Relaxed structures from a DFT study of F on O's site in BeO (P63mc)

They can include metastable forms and reference structures, such as a clean host or a free molecule. Learned potentials proposed many of the starting structures, and made any amorphous part.

A periodic cell (Be112FO111, atomic moments summing to 0.5 μB), relaxed in r2SCAN:
224
Lattice="-1.3454 11.6517 -4.3705 -9.4179 6.991 4.3705 9.4179 -2.3303 8.741" pbc="T T T"
O -1.347 8.562 -2.717
O -2.711 10.887 -2.698
O 0.008 10.889 -2.734
O -4.093 13.19 -2.709
Be -1.358 10.128 -2.176
Be -2.815 12.411 -2.036
O 0.005 3.14 -0.594
O -1.344 5.443 -0.54
O -2.69 7.767 -0.534
O 0 7.773 -0.535
O -4.054 10.077 -0.525
O -1.353 10.102 -0.525
O 1.344 10.102 -0.538
O -5.412 12.424 -0.522
O -6.729 14.758 -0.534
O -2.791 12.371 -0.417
Be 0.057 1.575 -0.218
Be -1.394 13.188 -0.078
Be -1.343 3.889 -0.018
Be -2.689 6.215 -0.002
Be 0 6.22 -0.001
Be -4.041 8.533 0.001
Be -1.345 8.546 0
Be 1.345 8.549 0
Be -2.717 10.84 0.045
Be -5.391 10.87 0.006
Be -0.006 10.873 0.003
Be -6.743 13.206 0.004
Be -4.082 13.201 0.048
Be -8.071 15.536 -0.003
Be -5.382 15.534 0.001
F 0.431 1.734 1.332
O -1.339 3.885 1.635
O -5.377 6.208 1.646
O -2.688 6.212 1.649
O -6.712 8.547 1.631
O -8.065 10.884 1.636
O -0.002 10.875 1.649
O -9.421 13.213 1.649
O -1.352 13.2 1.63
O -8.074 15.539 1.65
O -4.029 3.878 1.654
O 1.352 3.914 1.661
O 0.001 6.219 1.65
O 2.695 6.225 1.654
O -4.033 8.538 1.653
O -1.343 8.543 1.652
O 1.346 8.549 1.651
O 4.04 8.55 1.654
O -5.383 10.874 1.658
O -2.696 10.854 1.682
O 2.692 10.876 1.651
O -6.734 13.21 1.656
O -4.058 13.211 1.685
O -5.384 15.537 1.654
Be 1.455 0.739 2.199
Be -2.676 3.082 2.196
Be -0.025 3.145 2.219
Be 2.704 3.116 2.184
Be -4.031 5.429 2.183
Be -1.344 5.443 2.181
Be 1.353 5.45 2.189
Be 4.04 5.445 2.186
Be -5.373 7.762 2.178
Be -2.687 7.765 2.185
Be 0.002 7.77 2.185
Be 2.694 7.775 2.187
Be -6.727 10.098 2.18
Be -4.041 10.09 2.198
Be -1.344 10.093 2.194
Be 1.346 10.102 2.185
Be 4.039 10.101 2.187
Be -8.075 12.436 2.184
Be -5.392 12.428 2.2
Be -2.693 12.426 2.18
Be -0.01 12.432 2.172
Be -9.422 14.769 2.184
Be -6.728 14.762 2.187
Be -4.041 14.762 2.197
Be -8.063 17.085 2.181
O 1.354 0.777 3.817
O 4.045 0.777 3.84
O -2.695 3.1 3.849
O 0.006 3.129 3.846
O 2.695 3.109 3.835
O 5.385 3.11 3.835
O -6.72 5.434 3.829
O -4.031 5.434 3.834
O -1.345 5.435 3.833
O 1.351 5.445 3.84
O 4.04 5.443 3.837
O -8.028 7.748 3.76
O -5.365 7.763 3.829
O -2.683 7.765 3.835
O 0.003 7.767 3.836
O 2.695 7.772 3.837
O 5.39 7.78 3.842
O -6.729 10.096 3.837
O -4.039 10.095 3.845
O -1.342 10.096 3.842
O 1.347 10.099 3.834
O 4.044 10.1 3.837
O -8.071 12.437 3.835
O -5.386 12.428 3.847
O -2.692 12.428 3.837
O -0.001 12.429 3.83
O -6.727 14.764 3.838
O -4.038 14.763 3.844
Be -8.062 6.213 4.346
Be 4.038 -0.775 4.371
Be 2.697 1.559 4.372
Be 5.386 1.556 4.371
Be -1.352 3.883 4.379
Be 1.353 3.89 4.376
Be 4.041 3.887 4.368
Be -5.373 6.211 4.366
Be -2.687 6.212 4.368
Be 0.002 6.213 4.37
Be 2.694 6.219 4.371
Be 5.385 6.222 4.371
Be -6.7 8.54 4.358
Be -4.025 8.542 4.37
Be -1.34 8.543 4.371
Be 1.347 8.546 4.369
Be 4.038 8.548 4.374
Be 6.734 8.562 4.391
Be -8.068 10.889 4.37
Be -5.381 10.876 4.375
Be -2.69 10.876 4.37
Be 0.001 10.877 4.368
Be 2.692 10.874 4.37
Be -6.727 13.212 4.375
Be -4.035 13.207 4.372
Be -1.346 13.204 4.366
Be 1.347 13.201 4.365
Be -5.381 15.539 4.374
O 6.731 -0.774 6.019
O 2.691 1.552 6.017
O 5.384 1.555 6.022
O -1.349 3.882 6.024
O 1.349 3.882 6.022
O 4.038 3.882 6.018
O 6.727 3.891 6.019
O -5.372 6.211 6.02
O -2.687 6.212 6.02
O 0.001 6.212 6.02
O 2.691 6.211 6.021
O 5.379 6.214 6.021
O -6.656 8.538 6.022
O -4.013 8.546 6.021
O -1.339 8.545 6.021
O 1.343 8.544 6.019
O 4.026 8.539 6.026
O -5.374 10.882 6.024
O -2.689 10.88 6.021
O -0.004 10.879 6.019
O 2.673 10.874 6.02
O -4.033 13.211 6.024
O -1.345 13.208 6.02
O 1.348 13.202 6.017
O -2.687 15.539 6.019
Be -0.002 3.095 6.54
Be 8.071 3.116 6.55
Be 4.037 0.777 6.555
Be 6.728 0.779 6.553
Be 2.693 3.104 6.551
Be 5.384 3.108 6.554
Be -4.031 5.435 6.556
Be -1.343 5.435 6.554
Be 1.346 5.434 6.552
Be 4.037 5.434 6.552
Be 6.728 5.445 6.555
Be -5.342 7.766 6.559
Be -2.679 7.766 6.553
Be 0.002 7.767 6.552
Be 2.686 7.764 6.553
Be 5.37 7.761 6.563
Be -4.029 10.101 6.555
Be -1.346 10.102 6.552
Be 1.335 10.1 6.553
Be 4 10.091 6.564
Be -2.689 12.433 6.556
Be 0 12.431 6.553
Be 2.693 12.426 6.554
Be -4.032 14.764 6.56
Be -1.344 14.76 6.551
O 8.098 -1.537 8.206
O 4.04 0.775 8.206
O 6.733 0.775 8.207
O -0.002 3.102 8.197
O 2.695 3.101 8.2
O 5.386 3.104 8.205
O -4.035 5.439 8.207
O -1.344 5.437 8.205
O 1.346 5.434 8.202
O 4.037 5.427 8.201
O -2.689 7.768 8.204
O -0.001 7.769 8.203
O 2.686 7.765 8.202
O -1.348 10.103 8.202
O 1.334 10.102 8.204
O -2.689 12.436 8.208
O -0.002 12.435 8.206
O -1.343 14.769 8.208
Be 5.386 1.55 8.745
Be -1.342 3.883 8.736
Be 1.346 3.874 8.723
Be 4.038 3.877 8.736
Be -2.69 6.216 8.737
Be 0.002 6.214 8.729
Be 2.696 6.213 8.727
Be -1.348 8.55 8.73
Be 1.346 8.548 8.73
Be -2.691 10.881 8.739
Be -0.006 10.881 8.738
Be -1.346 13.215 8.744
Be 6.734 -0.776 8.757
O 1.35 3.871 10.37
O 0.007 6.217 10.383
O -1.351 8.554 10.376
Be 2.697 3.1 10.916
Be -1.347 5.437 10.909
Be 1.374 5.422 10.874
Be 0.002 7.794 10.884

A periodic cell (Be52FO51, charge -3), relaxed in r2SCAN:
104
Lattice="6.7271 6.991 0 -2.6908 9.3213 0 4.0363 2.3303 8.741" pbc="T T T"
Be 1.294 3.891 0.041
Be 5.37 6.289 0.044
Be 1.325 8.552 0.004
Be -0.035 10.862 0.041
Be 1.329 13.226 0.028
Be 4.013 13.239 0.02
Be 2.671 10.89 0.057
F 0.456 1.859 0.992
O 3.703 8.642 1.484
O 5.274 10.99 1.527
O 1.395 3.936 1.643
O -0.032 6.228 1.642
O 1.238 8.552 1.645
O 2.51 11.001 1.599
O 4.025 3.955 1.66
O 2.657 6.246 1.651
O 5.379 6.309 1.681
O -1.367 8.57 1.651
O -0.03 10.866 1.697
O 4.002 13.274 1.654
Be 2.623 7.819 2.147
Be 5.34 12.398 2.15
Be 2.655 3.116 2.175
Be 1.319 5.412 2.167
Be 4.026 5.508 2.178
Be -0.045 7.771 2.18
Be 4.628 9.661 2.227
Be 1.345 10.133 2.168
Be 2.668 12.433 2.162
Be 4.014 14.833 2.199
Be 6.591 9.537 2.345
Be -1.415 10.086 2.385
Be 5.67 7.857 2.48
O 1.35 5.433 3.832
O 4.031 5.421 3.846
O 0.007 7.721 3.845
O 2.676 7.771 3.826
O 1.396 10.084 3.841
O 2.704 12.426 3.841
O 5.386 12.41 3.824
O 2.712 3.089 3.854
O 4.085 10.056 3.861
O 6.78 10.117 3.946
O 4.056 14.744 3.861
Be 6.813 8.437 3.994
O 5.589 16.968 4.033
O 5.324 7.65 4.056
Be 4.039 3.87 4.34
Be 2.679 6.229 4.33
Be 2.753 10.832 4.291
Be 4.058 13.186 4.343
Be 1.356 3.871 4.364
Be 5.392 6.161 4.426
Be 1.346 8.541 4.356
Be 4.053 8.523 4.387
Be 5.414 10.829 4.355
Be 0.08 10.857 4.419
Be 6.728 13.172 4.353
Be 5.42 15.481 4.449
O 4.036 3.889 6.006
O 2.667 6.244 5.965
O 5.402 6.173 6.048
O 1.327 8.553 6.02
O 2.697 10.852 5.978
O 5.372 10.879 6.027
O 8.082 10.89 6.02
O 4.052 13.196 5.991
O 6.715 13.2 6.009
O 4.021 8.543 6.055
O 6.744 8.522 6.115
O 9.448 8.561 6.064
O 5.379 15.5 6.087
Be 2.664 3.112 6.536
Be 4.016 5.496 6.482
Be 5.41 7.769 6.544
Be 4.038 10.093 6.549
Be 6.716 10.059 6.52
Be 2.726 12.393 6.47
Be 8.061 12.44 6.537
Be 2.68 7.788 6.551
Be 8.06 7.777 6.567
Be 1.353 10.108 6.566
Be 5.38 12.415 6.564
Be 4.033 14.733 6.595
Be 6.724 14.751 6.582
O 3.975 5.548 8.047
O 2.728 12.383 8.055
O 8.034 12.468 8.139
O 6.706 5.425 8.229
O 2.653 7.826 8.175
O 5.361 7.775 8.217
O 8.078 7.792 8.242
O 4.012 10.101 8.199
O 6.676 10.098 8.16
O 9.399 10.142 8.168
O 5.357 12.432 8.2
O 6.716 14.791 8.206
O 8.06 17.125 8.214
Be 4.046 3.954 8.361
Be 4.015 8.55 8.739
Be 6.704 8.566 8.737
Be 2.682 10.902 8.738
Be 7.99 10.923 8.727
Be 9.362 13.247 8.722

A periodic cell (Be112FO111, charge -3), relaxed in r2SCAN:
224
Lattice="-1.3454 11.6517 -4.3705 -9.4179 6.991 4.3705 9.4179 -2.3303 8.741" pbc="T T T"
O -1.34 8.575 -2.707
O -2.679 10.939 -2.688
O 0.027 10.884 -2.715
Be -1.339 10.181 -2.151
Be -2.401 12.482 -1.861
O -0.023 3.217 -0.712
O -1.353 5.484 -0.575
O -2.69 7.783 -0.531
O 0.011 7.768 -0.533
O -4.043 10.077 -0.515
O -1.321 10.08 -0.487
O 1.382 10.052 -0.525
O -5.398 12.422 -0.531
O -6.729 14.752 -0.535
Be 0.029 1.631 -0.357
O -2.743 12.295 -0.278
Be -1.368 3.91 -0.019
Be -2.692 6.218 0.004
Be -0.001 6.207 0.001
Be -4.04 8.542 0.006
Be -1.334 8.536 0.012
Be 1.366 8.522 0.003
Be -5.372 10.886 0
Be -6.718 13.209 -0.011
Be -4.016 13.181 0.037
Be -8.059 15.536 -0.007
Be -2.688 10.807 0.099
Be 0.052 10.82 0.084
F 0.487 1.901 1.017
O -1.4 3.954 1.539
O -4.21 3.992 1.6
O 1.47 3.961 1.626
O -2.706 6.237 1.646
O 0.007 6.216 1.646
O 4.044 8.544 1.64
O -6.717 8.565 1.615
O -8.052 10.899 1.604
O 2.687 10.875 1.642
O -9.415 13.222 1.639
O -8.064 15.535 1.65
O -5.374 15.529 1.65
O 2.713 6.239 1.657
O -5.412 6.26 1.654
O -4.041 8.543 1.663
O -1.338 8.524 1.668
O 1.357 8.532 1.659
O -2.686 10.812 1.738
O 0.009 10.828 1.719
O -5.377 10.873 1.661
O -6.723 13.206 1.65
O -4.05 13.196 1.713
O -1.322 13.18 1.769
Be -2.119 2.641 2.235
Be 2.668 3.101 2.191
Be -4.045 5.415 2.166
Be -1.358 5.372 2.155
Be 1.348 5.403 2.182
Be 4.035 5.435 2.187
Be 0.005 7.74 2.186
Be -5.388 7.776 2.193
Be -2.693 7.751 2.189
Be 2.701 7.764 2.188
Be -6.729 10.103 2.184
Be -4.041 10.084 2.218
Be -1.338 10.067 2.231
Be 1.354 10.082 2.21
Be 4.026 10.098 2.165
Be -8.066 12.442 2.183
Be -5.377 12.426 2.203
Be -2.66 12.423 2.177
Be -0.002 12.429 2.193
Be -4.028 14.748 2.181
Be -9.415 14.778 2.187
Be -6.712 14.757 2.175
Be -8.064 17.093 2.189
Be 1.28 0.743 2.397
Be -0.166 2.53 2.356
O -8.02 7.722 3.697
O 5.4 3.113 3.84
O -6.719 5.432 3.836
O -4.029 5.433 3.837
O -1.338 5.417 3.833
O 1.364 5.441 3.849
O 4.049 5.448 3.843
O -5.379 7.766 3.848
O -2.689 7.758 3.845
O 0.001 7.753 3.842
O 2.695 7.765 3.84
O 5.394 7.795 3.844
O -6.736 10.082 3.828
O 1.339 10.079 3.849
O 3.998 10.076 3.771
O -8.067 12.447 3.82
O -6.711 14.746 3.834
O -4.03 14.752 3.847
O 4.104 0.768 3.85
O -2.661 3.064 3.883
O 0.061 3.119 3.943
O 2.728 3.097 3.866
O -4.048 10.083 3.863
O -1.347 10.078 3.873
O -5.388 12.414 3.856
O -2.699 12.412 3.871
O 0.011 12.413 3.871
O 1.562 0.662 4.036
Be 0.087 1.436 4.018
Be -3.994 3.852 4.312
Be 4.05 -0.783 4.369
Be 2.772 1.546 4.442
Be 5.407 1.557 4.371
Be -1.314 3.826 4.364
Be 1.366 3.866 4.378
Be 4.046 3.889 4.374
Be -8.061 6.235 4.366
Be -5.369 6.205 4.37
Be -2.678 6.184 4.353
Be 0.002 6.181 4.355
Be 2.693 6.214 4.369
Be 5.389 6.244 4.379
Be -6.752 8.53 4.403
Be -4.04 8.531 4.383
Be -1.344 8.525 4.377
Be 1.345 8.533 4.372
Be 4.038 8.564 4.371
Be 6.736 8.62 4.415
Be -8.092 10.879 4.407
Be -5.401 10.859 4.394
Be -2.699 10.868 4.382
Be 0 10.869 4.383
Be 2.69 10.872 4.383
Be -6.729 13.196 4.383
Be -4.035 13.195 4.376
Be -1.345 13.198 4.361
Be 1.354 13.194 4.387
Be -5.371 15.525 4.364
O 5.041 10.957 5.842
O 5.388 1.571 6.008
O -1.338 3.875 6.048
O 4.053 3.904 6.024
O 6.729 3.913 6.009
O -5.365 6.205 6.027
O -2.68 6.203 6.018
O 0.004 6.202 6.02
O 2.696 6.216 6.023
O 5.392 6.246 6.024
O -4.019 8.537 6.028
O -1.344 8.534 6.025
O 1.332 8.533 6.021
O 4.016 8.543 6.017
O -5.349 10.873 6.035
O -2.693 10.874 6.034
O -0.033 10.872 6.031
O 2.584 10.87 6.02
O -4.034 13.213 6.034
O -1.362 13.212 6.032
O 1.294 13.211 6.03
O -2.694 15.543 6.014
O 2.734 1.57 6.081
O 1.375 3.887 6.052
O -6.693 8.524 6.064
Be 6.726 0.8 6.537
Be 0.014 3.063 6.534
Be 8.07 3.134 6.543
Be -4.027 5.42 6.543
Be -1.338 5.413 6.546
Be -2.688 7.753 6.546
Be 0.002 7.752 6.545
Be 2.696 7.772 6.546
Be 3.978 10.14 6.531
Be 2.702 12.448 6.531
Be 4.052 0.779 6.581
Be 2.71 3.114 6.577
Be 5.39 3.122 6.561
Be 1.354 5.426 6.551
Be 4.051 5.454 6.553
Be 6.734 5.47 6.561
Be -5.381 7.767 6.571
Be 5.398 7.834 6.567
Be -4.034 10.094 6.56
Be -1.356 10.098 6.552
Be 1.31 10.101 6.555
Be -2.694 12.436 6.56
Be -0.016 12.437 6.558
Be -4.032 14.768 6.564
Be -1.349 14.769 6.558
O 6.713 0.809 8.135
O 8.074 -1.515 8.16
O 4.033 0.76 8.205
O 0.005 3.108 8.223
O 2.703 3.107 8.22
O 5.382 3.133 8.189
O -4.02 5.427 8.2
O -1.338 5.437 8.201
O 1.352 5.442 8.203
O 4.038 5.442 8.199
O -2.674 7.766 8.189
O 0.005 7.77 8.191
O 2.693 7.773 8.192
O -1.348 10.112 8.195
O 1.33 10.104 8.202
O -2.687 12.448 8.213
O -0.008 12.439 8.213
O -1.347 14.783 8.213
Be 6.664 -0.732 8.721
Be -1.336 3.875 8.731
Be 1.348 3.871 8.727
Be -2.685 6.213 8.723
Be 0.004 6.215 8.72
Be 2.702 6.225 8.723
Be -1.346 8.559 8.709
Be 1.359 8.557 8.716
Be -2.688 10.895 8.74
Be -0.001 10.889 8.737
Be 5.385 1.556 8.796
Be 4.044 3.885 8.753
Be -1.343 13.237 8.757
O -1.361 8.58 10.326
O 1.339 3.873 10.361
O -2.696 6.224 10.36
O 0 6.228 10.36
Be -0.005 7.838 10.834
Be 2.692 3.105 10.918
Be -1.365 5.446 10.895
Be 1.38 5.42 10.851

A periodic cell (Be52FO51, charge +1), relaxed in HSE06:
104
Lattice="6.7271 6.991 0 -2.6908 9.3213 0 4.0363 2.3303 8.741" pbc="T T T"
O 0.001 6.212 1.65
O 2.693 6.216 1.649
F 6.719 8.544 1.643
O 1.341 3.882 1.652
O 4.032 3.879 1.651
O 5.38 6.221 1.652
O -1.344 8.548 1.653
O 1.345 8.546 1.651
O 4.04 8.545 1.65
O -0.003 10.87 1.654
O 2.699 10.875 1.651
O 5.388 10.877 1.651
O 4.034 13.213 1.651
Be 2.697 3.109 2.193
Be 4.024 5.42 2.186
Be 1.354 5.456 2.188
Be 5.244 7.691 2.236
Be 0.014 7.751 2.189
Be 2.675 7.766 2.188
Be -1.199 10.012 2.241
Be 1.371 10.096 2.187
Be 4.034 10.104 2.194
Be 6.727 10.263 2.239
Be 2.691 12.429 2.186
Be 5.372 12.45 2.188
Be 4.034 14.754 2.193
O 2.693 3.108 3.838
O 1.346 5.438 3.834
O 4.039 5.438 3.835
O -0.001 7.767 3.834
O 2.691 7.77 3.834
O 5.383 7.769 3.824
O 8.074 7.767 3.824
O 1.345 10.099 3.833
O 4.036 10.099 3.837
O 6.728 10.098 3.824
O 2.692 12.428 3.836
O 5.382 12.427 3.834
O 4.038 14.759 3.836
Be 1.356 3.892 4.378
Be 4.042 3.885 4.368
Be 2.691 6.217 4.37
Be 5.385 6.203 4.378
Be 1.344 8.545 4.375
Be 6.728 8.545 4.376
Be 4.026 8.552 4.381
Be 0.012 10.881 4.38
Be 2.689 10.877 4.372
Be 5.37 10.882 4.382
Be 4.036 13.203 4.372
Be 6.727 13.205 4.375
Be 5.382 15.521 4.383
O 4.037 3.885 6.027
O 2.689 6.216 6.018
O 5.384 6.216 6.019
O 1.347 8.545 6.021
O 4.038 8.545 6.02
O 6.728 8.546 6.011
O 9.417 8.545 6.02
O 2.692 10.873 6.021
O 5.382 10.874 6.021
O 8.07 10.875 6.018
O 4.039 13.206 6.021
O 6.728 13.207 6.021
O 5.382 15.537 6.021
Be 2.681 3.103 6.534
Be 4.035 5.451 6.531
Be 2.703 12.422 6.532
Be 2.69 7.77 6.555
Be 5.382 7.771 6.554
Be 8.071 7.766 6.555
Be 1.347 10.095 6.553
Be 4.037 10.097 6.557
Be 6.725 10.099 6.555
Be 5.386 12.429 6.555
Be 8.07 12.432 6.553
Be 4.04 14.759 6.554
Be 6.729 14.759 6.556
O 4.038 5.435 8.204
O 6.726 5.436 8.208
O 2.691 7.766 8.208
O 5.384 7.766 8.205
O 8.075 7.769 8.205
O 4.035 10.098 8.209
O 6.728 10.099 8.205
O 9.421 10.1 8.205
O 2.689 12.431 8.206
O 5.381 12.43 8.208
O 8.074 12.428 8.208
O 6.727 14.76 8.207
O 8.073 17.092 8.208
Be 4.036 3.885 8.543
Be 5.39 6.22 8.731
Be 4.038 8.543 8.735
Be 6.729 8.546 8.735
Be 9.416 8.535 8.731
Be 2.692 10.867 8.731
Be 5.381 10.876 8.737
Be 8.063 10.879 8.73
Be 4.045 13.209 8.732
Be 6.727 13.209 8.737
Be 9.411 13.211 8.73
Be 5.384 15.535 8.737
Be 8.071 15.535 8.737

A periodic cell (Be52FO51, net moment 1 μB), relaxed in HSE06:
104
Lattice="6.7271 6.991 0 -2.6908 9.3213 0 4.0363 2.3303 8.741" pbc="T T T"
Be 2.696 6.219 0.002
Be 5.387 6.228 0.018
Be 4.045 8.545 0.014
Be 2.707 10.876 0.007
Be 1.352 13.211 0.002
Be 4.037 13.214 0.006
F 0.419 1.739 1.34
O 1.338 8.545 1.65
O -1.341 8.559 1.636
O 5.395 10.883 1.639
O 1.357 3.916 1.661
O 4.044 3.884 1.651
O 0 6.222 1.65
O 2.688 6.218 1.656
O 5.359 6.219 1.669
O 3.989 8.532 1.661
O 0.067 10.868 1.654
O 2.722 10.876 1.657
O 4.039 13.224 1.655
Be 2.705 3.112 2.184
Be 1.349 5.449 2.188
Be 4.027 5.429 2.191
Be 0.001 7.766 2.182
Be 2.663 7.765 2.192
Be -1.243 10.061 2.204
Be 1.385 10.098 2.189
Be 4.066 10.076 2.195
Be 6.713 10.152 2.219
Be 2.702 12.431 2.185
Be 5.381 12.443 2.18
Be 4.024 14.79 2.192
Be 5.253 7.735 2.328
O 2.691 3.104 3.836
O 1.342 5.443 3.839
O 4.021 5.422 3.844
O -0.01 7.769 3.835
O 2.666 7.768 3.845
O 8.085 7.766 3.826
O 1.352 10.096 3.839
O 4.04 10.093 3.847
O 6.735 10.121 3.847
O 2.694 12.427 3.837
O 5.382 12.429 3.831
O 4.031 14.764 3.84
O 5.287 7.716 3.942
Be 6.684 8.53 4.295
Be 1.352 3.892 4.377
Be 4.034 3.876 4.365
Be 2.68 6.217 4.372
Be 5.362 6.185 4.405
Be 1.333 8.545 4.376
Be 3.996 8.543 4.415
Be 0.007 10.878 4.373
Be 2.696 10.87 4.366
Be 5.379 10.877 4.378
Be 4.043 13.209 4.361
Be 6.726 13.206 4.371
Be 5.375 15.534 4.376
O 4.041 3.883 6.019
O 2.687 6.223 6.017
O 5.389 6.202 6.036
O 1.337 8.549 6.027
O 6.727 8.544 6.005
O 9.418 8.548 6.021
O 2.693 10.869 6.01
O 5.384 10.877 6.025
O 8.08 10.878 6.025
O 4.053 13.208 6.006
O 6.731 13.209 6.022
O 5.381 15.539 6.024
O 4.02 8.55 6.05
Be 2.69 3.105 6.544
Be 4.036 5.457 6.529
Be 5.387 7.771 6.548
Be 6.731 10.09 6.547
Be 2.719 12.418 6.512
Be 2.681 7.774 6.566
Be 8.066 7.774 6.551
Be 1.344 10.101 6.556
Be 4.038 10.1 6.56
Be 5.393 12.429 6.554
Be 8.075 12.43 6.556
Be 4.041 14.756 6.561
Be 6.726 14.762 6.561
O 2.737 12.411 8.138
O 6.733 5.437 8.214
O 4.04 5.47 8.156
O 2.688 7.775 8.212
O 5.389 7.775 8.205
O 8.079 7.777 8.209
O 4.046 10.099 8.207
O 6.74 10.097 8.202
O 9.444 10.112 8.207
O 5.404 12.427 8.204
O 8.083 12.427 8.208
O 6.732 14.761 8.212
O 8.075 17.098 8.21
Be 4.093 3.905 8.535
Be 5.39 6.23 8.74
Be 4.041 8.548 8.739
Be 2.701 10.875 8.72
Be 5.394 10.874 8.739
Be 4.067 13.202 8.733
Be 9.421 13.212 8.729

A periodic cell (Be52FO51, charge -1), relaxed in HSE06:
104
Lattice="6.7271 6.991 0 -2.6908 9.3213 0 4.0363 2.3303 8.741" pbc="T T T"
Be 1.335 3.892 0.012
Be 0.005 6.215 0.015
Be 2.698 6.219 0.003
Be 5.393 6.23 0.026
Be 1.361 8.548 0.016
Be 4.059 8.547 0.024
Be 0.007 10.865 0.008
Be 2.703 10.874 0.019
Be 1.346 13.208 0.02
Be 4.035 13.215 0.018
F 0.456 1.798 1.051
O -1.353 8.57 1.637
O 5.4 10.861 1.639
O 1.349 3.903 1.675
O 4.042 3.88 1.667
O -0.006 6.225 1.665
O 2.692 6.22 1.669
O 5.378 6.231 1.674
O 1.345 8.548 1.666
O 4.047 8.537 1.671
O 0.031 10.867 1.669
O 2.715 10.87 1.667
O 4.04 13.215 1.664
Be 2.682 3.1 2.191
Be 1.344 5.434 2.196
Be 4.036 5.442 2.193
Be -0.009 7.784 2.193
Be 2.694 7.771 2.195
Be 6.692 10.026 2.24
Be -1.421 10.107 2.232
Be 1.35 10.102 2.199
Be 4.071 10.076 2.201
Be 2.698 12.427 2.191
Be 5.391 12.421 2.189
Be 4.032 14.794 2.195
Be 5.378 7.775 2.353
O 2.688 3.1 3.85
O 1.344 5.448 3.846
O 4.022 5.416 3.848
O -0.009 7.763 3.846
O 2.662 7.777 3.847
Be 6.668 8.516 3.793
O 1.356 10.096 3.846
O 2.696 12.425 3.841
O 5.38 12.431 3.838
O 4.036 14.766 3.843
O 8.135 7.734 3.888
O 4.047 10.091 3.853
O 6.731 10.172 3.894
O 5.249 7.697 3.966
Be 1.342 3.889 4.392
Be 4.028 3.873 4.361
Be 2.678 6.224 4.362
Be 5.369 6.191 4.412
Be 1.329 8.547 4.379
Be 4.001 8.54 4.43
Be -0.001 10.868 4.392
Be 2.7 10.86 4.36
Be 5.389 10.875 4.404
Be 4.049 13.214 4.358
Be 6.726 13.205 4.375
Be 5.38 15.541 4.405
O 4.043 3.883 6.015
O 2.675 6.235 5.999
O 5.4 6.204 6.033
O 1.334 8.548 6.035
O 9.426 8.546 6.038
O 2.696 10.852 5.996
O 8.081 10.886 6.037
O 4.062 13.21 5.997
O 6.731 13.206 6.032
O 4.018 8.552 6.067
O 5.378 10.881 6.051
O 5.384 15.529 6.053
O 6.729 8.549 6.162
Be 2.677 3.098 6.534
Be 4.034 5.486 6.49
Be 2.737 12.401 6.474
Be 2.683 7.777 6.572
Be 5.415 7.786 6.563
Be 8.044 7.787 6.567
Be 1.342 10.101 6.561
Be 4.043 10.095 6.574
Be 6.733 10.067 6.566
Be 5.392 12.427 6.567
Be 8.075 12.429 6.562
Be 4.04 14.757 6.569
Be 6.722 14.761 6.574
O 4.021 5.517 8.079
O 2.767 12.377 8.065
O 6.723 5.432 8.222
O 2.68 7.781 8.221
O 5.378 7.77 8.245
O 8.094 7.766 8.248
O 4.05 10.094 8.222
O 6.744 10.117 8.246
O 9.439 10.107 8.182
O 5.4 12.433 8.219
O 8.081 12.433 8.214
O 6.731 14.758 8.226
O 8.08 17.095 8.214
Be 4.102 3.916 8.372
Be 2.704 10.88 8.722
Be 9.425 13.212 8.725

A periodic cell (Be52FO51, charge -2, net moment 1 μB), relaxed in HSE06:
104
Lattice="6.7271 6.991 0 -2.6908 9.3213 0 4.0363 2.3303 8.741" pbc="T T T"
Be 1.339 3.881 0.026
Be 0.011 6.212 0.014
Be 5.375 6.208 0.009
Be 1.375 8.548 0.011
Be 4.071 8.539 0.035
Be 0.033 10.866 0.031
Be 2.718 10.873 0.027
Be 1.343 13.204 0.015
Be 4.039 13.225 0.033
F 0.561 1.756 1.07
O 5.287 6.157 1.605
O -1.301 8.534 1.588
O 0.151 10.916 1.62
O 5.407 10.892 1.638
O 1.35 3.902 1.678
O 4.041 3.88 1.656
O 0.002 6.225 1.66
O 2.674 6.214 1.655
O 1.366 8.546 1.653
O 4.047 8.528 1.656
O 2.757 10.87 1.664
O 4.04 13.226 1.66
Be 2.693 3.073 2.172
Be 1.34 5.429 2.189
Be 4.012 5.422 2.175
Be 0.003 7.795 2.172
Be 2.712 7.77 2.18
Be 1.368 10.117 2.175
Be 4.11 10.055 2.2
Be 2.713 12.436 2.176
Be 5.377 12.451 2.18
Be 4.002 14.953 2.216
Be 7.639 7.649 2.288
Be 6.654 10.032 2.289
Be 5.5 7.753 2.387
O 2.692 3.11 3.846
O 4.018 5.42 3.845
O 1.35 5.462 3.847
O -0.013 7.774 3.837
O 2.659 7.782 3.843
Be 6.635 8.548 3.824
O 1.36 10.1 3.838
O 2.695 12.428 3.837
O 5.38 12.444 3.837
O 8.122 7.761 3.888
O 4.052 10.1 3.859
O 6.742 10.22 3.939
O 4.025 14.759 3.873
O 5.228 7.708 3.999
Be 2.699 10.864 4.348
Be 1.359 3.906 4.399
Be 4.03 3.877 4.352
Be 2.684 6.232 4.357
Be 5.365 6.201 4.411
Be 1.326 8.554 4.362
Be 3.991 8.55 4.426
Be -0.005 10.876 4.359
Be 5.389 10.895 4.41
Be 4.047 13.218 4.351
Be 6.727 13.216 4.366
Be 5.368 15.561 4.389
O 4.05 3.884 6.01
O 2.683 6.237 6.004
O 5.395 6.202 6.041
O 1.334 8.547 6.024
O 9.427 8.548 6.026
O 2.698 10.852 5.986
O 8.095 10.893 6.049
O 4.068 13.208 5.994
O 6.737 13.211 6.025
O 5.385 15.53 6.041
O 4.01 8.556 6.068
O 5.378 10.888 6.053
O 6.721 8.552 6.151
Be 2.69 3.098 6.535
Be 4.037 5.476 6.503
Be 8.04 7.787 6.548
Be 2.744 12.4 6.47
Be 2.681 7.782 6.575
Be 5.408 7.785 6.558
Be 1.342 10.101 6.551
Be 4.045 10.097 6.569
Be 6.737 10.07 6.56
Be 5.398 12.431 6.568
Be 8.082 12.434 6.566
Be 4.042 14.757 6.565
Be 6.723 14.765 6.571
O 2.783 12.365 8.048
O 4.026 5.494 8.099
O 6.724 5.434 8.206
O 2.685 7.778 8.218
O 5.375 7.76 8.236
O 8.079 7.755 8.211
O 4.068 10.085 8.205
O 6.755 10.111 8.233
O 9.456 10.102 8.184
O 5.424 12.427 8.204
O 8.095 12.432 8.211
O 6.735 14.759 8.221
O 8.083 17.092 8.194
Be 4.127 3.893 8.41
Be 6.732 8.543 8.734
Be 2.722 10.872 8.711
Be 9.433 13.211 8.738
